Crystal record: K2CaZn2Te4 (C2/m)

This crystal was modelled from Cs2CaCd2Te4 (C2/m) by replacing Cs by K, then replacing Cd by Zn.

Method
r2SCAN: meta-GGA DFT (our DFT code), gave the structure
HSE06: hybrid DFT (our DFT code), at the r2SCAN geometry
PBEsol: plane-wave DFT (our DFT code), relaxed for itself
MACE-MPA-0: machine-learned potential, relaxed for itself

Computing times, on virtual CPUs of a shared AMD EPYC server
Method | k-points | One run
r2SCAN (our DFT code) | 6×3×6 | 2.1 min on 1 CPU
PBEsol (our DFT code) | 6×3×6 | 73 s on 1 CPU
r2SCAN+SOC (our DFT code) | 6×3×6 | 1.9 min on 4 CPUs
mTASK (VASP) | 6×3×6 | not given
r2SCANh (our DFT code) | 3×2×3 | 69 s on 2 CPUs
HSE06 (our DFT code) | 3×2×3 | 85 s on 1 CPU
MACE-MPA-0 | n/a | under 1 s on 1 CPU
One run is the wall time to compute the 9-atom cell from scratch, at fixed geometry with those k-points, plus any analysis of its bands, orbitals and charges, which differs between methods.

Spin-orbit coupling is left out of the properties listed below, though the crystal holds Te.

Structure
The crystal is monoclinic (C2/m). Its primitive cell in POSCAR format:
K2CaZn2Te4
1.0
0 4.4055 0
-2.7845 0 8.0391
8.3944 -2.2028 -0.12
Ca Zn Te K
1 2 4 2
Direct
0 0 0
0.3285 0.0218 0.6569
0.6715 0.9782 0.3431
0.2082 0.1797 0.4165
0.7918 0.8203 0.5835
0.4789 0.2443 0.9578
0.5211 0.7557 0.0422
0.1241 0.5504 0.2482
0.8759 0.4496 0.7518

Ca has 6 Te at 3.13 to 3.30 Å; Zn has 4 Te at 2.59 to 2.78 Å.

Properties
Property | r2SCAN | HSE06 | PBEsol | MACE-MPA-0
Band gap (eV) | 1.64 | 2.14 | 1.22 | n/a
Formation energy (eV/atom) | −1.122 | n/a | −0.915 | −0.975
Volume per atom (Å³) | 32.87 | n/a | 31.54 | 34.20
Mean static permittivity | 11.0 | n/a | n/a | n/a
Bulk modulus (GPa) | n/a | n/a | 22 | 18
Harmonic-mean electron mass (m_e) | 0.371 | n/a | 0.346 | n/a

In r2SCAN the gap is nearly direct; the valence edge is mainly Te p.

Stability
At 0 K, r2SCAN finds no imaginary vibration at the zone centre.